Relaxed structures: Ta4WTe10

In Ta4WTe10, one Te atom in 30 (site 5 of 10) was replaced by Br or Bi. All runs used one cell of 45 atoms, in which the atoms and the lattice relaxed.

Ta4WTe10 (Cm), relaxed in r2SCAN+rVV10:
{"group": "Cm", "cell": {"a": 6.335, "b": 3.657, "c": 34.997, "beta": 93.52}, "sites": [["Ta", "2a", 0.1001, 0.5, 0.8006], ["Ta", "2a", 0.1999, 0, 0.5999], ["Ta", "2a", 0.2998, 0.5, 0.3993], ["Ta", "2a", 0.3997, 0, 0.1988], ["Te", "2a", 0.0488, 0, 0.1469], ["Te", "2a", 0.0841, 0, 0.2511], ["Te", "2a", 0.1497, 0.5, 0.9503], ["Te", "2a", 0.1839, 0.5, 0.0507], ["Te", "2a", 0.2492, 0, 0.7485], ["Te", "2a", 0.2844, 0, 0.8528], ["Te", "2a", 0.349, 0.5, 0.5478], ["Te", "2a", 0.3843, 0.5, 0.6521], ["Te", "2a", 0.4488, 0, 0.3473], ["Te", "2a", 0.4841, 0, 0.4516], ["W", "2a", 0.0001, 0, 0.0005]]}

Ta4WTe10 (Cm), relaxed in rVV10:
{"group": "Cm", "cell": {"a": 6.43, "b": 3.712, "c": 34.981, "beta": 93.59}, "sites": [["Ta", "2a", 0.1002, 0.5, 0.8007], ["Ta", "2a", 0.2, 0, 0.6], ["Ta", "2a", 0.2998, 0.5, 0.3994], ["Ta", "2a", 0.3996, 0, 0.1988], ["Te", "2a", 0.0484, 0, 0.146], ["Te", "2a", 0.0843, 0, 0.2519], ["Te", "2a", 0.1493, 0.5, 0.9491], ["Te", "2a", 0.1841, 0.5, 0.0513], ["Te", "2a", 0.2489, 0, 0.7478], ["Te", "2a", 0.2849, 0, 0.8537], ["Te", "2a", 0.3487, 0.5, 0.5471], ["Te", "2a", 0.3847, 0.5, 0.6531], ["Te", "2a", 0.4485, 0, 0.3465], ["Te", "2a", 0.4845, 0, 0.4525], ["W", "2a", 0, 0, 0.0001]]}

Br substituting for Te (site 5 of 10) in Ta4WTe10 (Cm), 1 in 30, relaxed in r2SCAN+rVV10:
45
Lattice="-5.4719 -3.1592 -0.0007 0 -6.3183 -0.0004 1.8273 1.055 34.9544" pbc="T T T"
W -3.648 -6.318 0.022
W -1.824 -3.159 0.022
W 0 0 0.023
Te -1.824 -5.265 1.779
Te -3.648 -2.106 1.779
Te 0 -2.106 1.779
Te -3.649 -6.319 5.135
Te -1.824 -3.16 5.137
Te 0 0 5.138
Ta -1.825 -7.371 6.954
Ta -3.649 -4.213 6.954
Ta 0 -4.212 6.956
Te -3.648 -6.318 8.784
Te -1.825 -3.159 8.783
Te -0.001 -0.001 8.784
Te -3.647 -4.212 12.161
Te 0.001 -4.212 12.156
Te -1.823 -1.052 12.161
Ta -1.831 -5.269 13.969
Ta -3.639 -2.111 13.969
Ta 0.001 -2.096 13.969
Br 0.001 -4.212 15.63
Te -3.647 -4.212 15.806
Te -1.823 -1.053 15.806
Te -3.654 -8.418 19.135
Te -1.813 -5.259 19.135
Te 0.003 -2.114 19.135
Ta -3.629 -6.307 20.96
Ta -1.838 -3.148 20.961
Ta 0.002 -0.018 20.961
Te -3.649 -8.421 22.786
Te -1.818 -5.262 22.786
Te 0.002 -2.109 22.786
Te -3.645 -6.316 26.158
Te -1.82 -3.157 26.158
Te 0.004 0.003 26.159
Ta -3.645 -4.21 27.983
Ta 0.004 -4.21 27.983
Ta -1.821 -1.051 27.983
Te -3.644 -6.316 29.807
Te -1.821 -3.157 29.807
Te 0.003 0.002 29.808
Te -3.644 -4.21 33.22
Te 0.004 -4.21 33.221
Te -1.82 -1.051 33.221

Br substituting for Te (site 5 of 10) in Ta4WTe10 (Cm), 1 in 30, relaxed in rVV10:
45
Lattice="-5.551 -3.2049 -0.0012 -0.0001 -6.4096 -0.0006 1.8558 1.0714 35.0531" pbc="T T T"
W -3.7 -6.409 0.011
W -1.85 -3.205 0.012
W 0 0 0.013
Te -1.851 -5.341 1.801
Te -3.701 -2.137 1.801
Te 0 -2.137 1.802
Te -3.7 -6.409 5.121
Te -1.849 -3.204 5.122
Te 0.001 0.001 5.122
Ta -3.699 -4.272 6.97
Ta 0.001 -4.272 6.972
Ta -1.849 -1.068 6.97
Te -3.699 -6.409 8.829
Te -1.85 -3.204 8.83
Te 0.001 0 8.83
Te -3.698 -4.272 12.174
Te 0.002 -4.272 12.174
Te -1.848 -1.067 12.174
Ta -1.859 -5.346 14.014
Ta -3.688 -2.142 14.014
Ta 0.002 -2.123 14.014
Br 0.002 -4.272 15.711
Te -3.699 -4.272 15.884
Te -1.848 -1.067 15.884
Te -3.707 -8.539 19.166
Te -1.838 -5.334 19.167
Te 0.003 -2.145 19.167
Ta -3.682 -6.399 21.022
Ta -1.863 -3.194 21.023
Ta 0.003 -0.017 21.024
Te -3.701 -8.543 22.878
Te -1.844 -5.338 22.879
Te 0.003 -2.139 22.88
Te -3.697 -6.407 26.209
Te -1.845 -3.203 26.21
Te 0.004 0.003 26.211
Ta -3.696 -4.271 28.063
Ta 0.004 -4.271 28.064
Ta -1.846 -1.066 28.064
Te -3.696 -6.407 29.919
Te -1.846 -3.202 29.92
Te 0.004 0.002 29.92
Te -3.694 -4.27 33.278
Te 0.006 -4.269 33.278
Te -1.844 -1.065 33.278

Bi substituting for Te (site 5 of 10) in Ta4WTe10 (Cm), 1 in 30, relaxed in r2SCAN+rVV10:
45
Lattice="-5.4789 -3.1632 -0.004 -0.0073 -6.3139 -0.002 1.8448 1.0651 35.0477" pbc="T T T"
W -3.661 -6.32 0.008
W -1.832 -3.161 0.01
W -0.003 -0.002 0.012
Te -1.837 -5.267 1.766
Te -3.658 -2.112 1.766
Te -0.008 -2.108 1.768
Te -3.661 -6.32 5.125
Te -1.833 -3.162 5.124
Te -0.005 -0.003 5.126
Ta -3.66 -4.215 6.944
Ta -0.009 -4.212 6.944
Ta -1.83 -1.058 6.946
Te -3.664 -6.322 8.771
Te -0.015 -6.316 8.77
Te -1.834 -3.165 8.77
Te -3.656 -4.153 12.123
Te -0.017 -4.216 12.136
Te -1.775 -1.086 12.125
Ta -1.925 -5.318 13.907
Ta -3.648 -8.262 13.969
Ta 0.143 -2.175 13.973
Te -3.612 -4.165 15.799
Te -1.763 -1.041 15.801
Bi 0.004 -4.204 16.058
Te -3.654 -8.416 19.223
Te -1.823 -5.259 19.227
Te 0.007 -2.103 19.227
Ta -3.644 -6.31 21.048
Ta -1.826 -3.152 21.046
Ta 0.008 -0.001 21.048
Te -3.657 -8.418 22.872
Te -1.821 -5.258 22.876
Te 0.003 -2.104 22.876
Te -3.642 -6.309 26.238
Te -1.814 -3.15 26.24
Te 0.015 0.008 26.242
Ta -3.64 -4.205 28.063
Ta 0.01 -4.201 28.063
Ta -1.811 -1.045 28.065
Te -3.645 -6.311 29.887
Te -1.815 -3.152 29.89
Te 0.013 0.008 29.891
Te -3.64 -4.205 33.3
Te 0.01 -4.2 33.302
Te -1.811 -1.046 33.301

Bi substituting for Te (site 5 of 10) in Ta4WTe10 (Cm), 1 in 30, relaxed in rVV10:
45
Lattice="-5.5597 -3.2099 -0.0036 -0.0066 -6.4083 -0.0018 1.8704 1.0799 35.113" pbc="T T T"
W -3.717 -6.416 -0.005
W -1.862 -3.209 -0.003
W -0.006 -0.004 -0.001
Te -1.866 -5.347 1.785
Te -3.715 -2.145 1.786
Te -0.01 -2.141 1.788
Te -3.715 -6.414 5.101
Te -1.861 -3.209 5.102
Te -0.005 -0.003 5.104
Ta -3.714 -4.279 6.95
Ta -0.007 -4.274 6.949
Ta -1.859 -1.073 6.951
Te -3.718 -6.416 8.81
Te -0.014 -6.41 8.804
Te -1.86 -3.212 8.804
Te -0.015 -4.279 12.135
Te -3.703 -4.209 12.113
Te -1.793 -1.099 12.115
Ta -1.958 -5.4 13.927
Ta -3.691 -8.381 13.991
Ta 0.154 -2.201 13.995
Te -3.657 -4.221 15.856
Te -1.78 -1.053 15.858
Bi 0.008 -4.265 16.121
Te -3.711 -8.544 19.247
Te -1.857 -5.342 19.251
Te 0.003 -2.136 19.251
Ta -3.707 -6.41 21.104
Ta -1.852 -3.205 21.1
Ta 0.003 0.002 21.102
Te -3.713 -8.547 22.956
Te -1.853 -5.34 22.959
Te -0.001 -2.137 22.959
Te -3.697 -6.404 26.269
Te -1.842 -3.198 26.271
Te 0.014 0.008 26.273
Ta -3.694 -4.268 28.122
Ta 0.01 -4.264 28.123
Ta -1.839 -1.061 28.124
Te -3.699 -6.405 29.977
Te -1.843 -3.199 29.979
Te 0.013 0.008 29.981
Te -3.698 -4.27 33.322
Te 0.007 -4.266 33.324
Te -1.842 -1.064 33.323
